Relaxed structures: SiO2

The amount of Sb in SiO2 was varied, by putting it in place of one Si atom in cells of 24 and 12 atoms. In each cell the atoms and the lattice relaxed.

Sb substituting for Si in SiO2 (P41212), 12.5% Sb, spin-polarized, relaxed in PBE (Quantum ESPRESSO):
{"group": "C2", "cell": {"a": 16.347, "b": 7.055, "c": 7.405, "beta": 114.6}, "sites": [["O", "4c", 0.0395, 0.8191, 0.8751], ["O", "4c", 0.0425, 0.3217, 0.3692], ["O", "4c", 0.0833, 0.0807, 0.1515], ["O", "4c", 0.1199, 0.5642, 0.7389], ["O", "4c", 0.17, 0.9312, 0.7784], ["O", "4c", 0.171, 0.4054, 0.2461], ["O", "4c", 0.2032, 0.1408, 0.5201], ["O", "4c", 0.2113, 0.7132, 0.0973], ["Sb", "2b", 0, 0.5108, 0.5], ["Si", "2a", 0, 0.9543, 0], ["Si", "4c", 0.1256, 0.2391, 0.326], ["Si", "4c", 0.1361, 0.757, 0.8741], ["Si", "4c", 0.2474, 0.0449, 0.7389]]}

Sb substituting for Si in SiO2 (P41212), 25% Sb, spin-polarized, relaxed in PBE (Quantum ESPRESSO):
12
Lattice="5.0959 -0.2589 -0.1618 -0.2589 5.0959 0.1618 -0.2266 0.2266 7.7543" pbc="T T T"
Si 1.475 1.475 0
O 1.335 2.963 0.637
O 1.275 0.387 1.192
Si 0.851 3.937 1.843
O 4.377 3.34 2.045
O 1.691 3.737 3.242
Sb 3.539 3.766 3.877
O 3.511 1.918 4.512
O 3.114 4.604 5.709
Si 3.71 1.078 5.911
O 0.16 1.501 6.562
O 2.737 1.561 7.118
